Magnetic moments of SmCo4Ni5Ge4 (I4/mcm)

The starting structure is that of CeNi9Si4 (I4/mcm), with Ce replaced by Sm, the Ni on one of its sites replaced by Co, and Si replaced by Ge.

VASP relaxed the atoms and the lattice in PBE, with PBE PAW potentials (Co, Ni_pv, Ge_d, Sm_3), a 520 eV cutoff, Gaussian smearing of 0.1 eV and 5×5×5 k-points along the computed cell's own vectors. The spins are collinear and spin–orbit coupling is left out, so no moment has an orbital part. An atom's moment is the part within a sphere round it, so the atoms' moments needn't add up to the cell's. In a test, such moments on V to Ni lay typically 0.2 to 0.4 μB from measured ordered moments. In a test, a search of spin orders like the one below ended with antiparallel spins for three in four known antiferromagnets, and with parallel ones for seven in eight ferromagnets.

Computing times, on virtual CPUs of a shared server
Method | k-points | Work | Runs | Total CPU time
PBE (VASP) | 5×5×5 | 1 cell of 28 atoms, relaxed | 6 | 11 h
A total includes any relaxation, mostly from another method's geometry, and further runs for band edges, spin states, other properties or references, whose cells and meshes can differ.

The 4f electrons of Sm are frozen in the core, as in Sm³⁺, so no computed moment includes theirs. By Hund's rules the free ion has 0.71 μB, from spin and orbit together, and a crystal's field can lower that. The PBE formation energy is against the pure elements, each relaxed by the same method, and has no fitted corrections. In a test on known compounds, such values lay typically 0.05 eV per atom from measured enthalpies, and over 0.18 in one case of ten. It doesn't show whether the crystal is stable against other compounds.

The crystal is tetragonal (I4/mcm). Its 28-atom cell in POSCAR format:
SmCo4Ni5Ge4
1.0
-3.9618 3.9618 5.9022
3.9618 -3.9618 5.9022
3.9618 3.9618 -5.9022
Co Ni Ge Sm
8 10 8 2
Direct
0.5667 0.6952 0.2618
0.8048 0.9333 0.7382
0.4333 0.3048 0.7382
0.3048 0.5667 0.8715
0.9333 0.1952 0.1285
0.0667 0.8048 0.8715
0.1952 0.0667 0.2618
0.6952 0.4333 0.1285
0.3057 0.8057 0.7522
0.8057 0.0535 0.5
0.1943 0.9465 0.5
0.4465 0.6943 0.5
0.9465 0.4465 0.7522
0.6943 0.1943 0.2478
0.0535 0.5535 0.2478
0.5 0 0.5
0 0.5 0.5
0.5535 0.3057 0.5
0.4522 0.9522 0.1559
0.2037 0.7037 0.1559
0.7037 0.5478 0.5
0.9522 0.7963 0.5
0.2963 0.4522 0.5
0.7963 0.2963 0.8441
0.5478 0.0478 0.8441
0.0478 0.2037 0.5
0.75 0.75 0
0.25 0.25 0

Spin moments in μB, without the 4f electrons of Sm, in the same order of atoms:
PBE: 1.31 −1.31 1.31 1.31 −1.31 −1.31 −1.31 1.31 0.00 0.00 0.00 0.00 0.00 0.00 0.00 0.00 0.00 0.00 0.00 0.00 0.00 0.00 0.00 0.00 0.00 0.00 0.00 0.00

Property | Method and value
Net spin moment of the 28-atom cell, without the 4f electrons of Sm | PBE gives 0.00 μB
Formation energy | PBE gives −0.326 eV/atom
Volume | PBE gives 13.23 Å³ per atom

In PBE the state given has antiparallel spins that cancel, and no gap or one of under 0.1 eV. Its spins started with sizes of 2.5 μB on Co. The crystal was first relaxed from a start with parallel spins, and two other patterns of signs were then tried at that geometry. The lower lay 8 meV per atom of Co below the first state, so it was relaxed in its turn and is the one given. The first had parallel spins, with a net moment of 11.59 μB for this cell. So small a difference leaves the true order open. The relaxation kept the symmetry of the atoms and their starting spins. Any distortions of under 0.02 Å were then averaged out.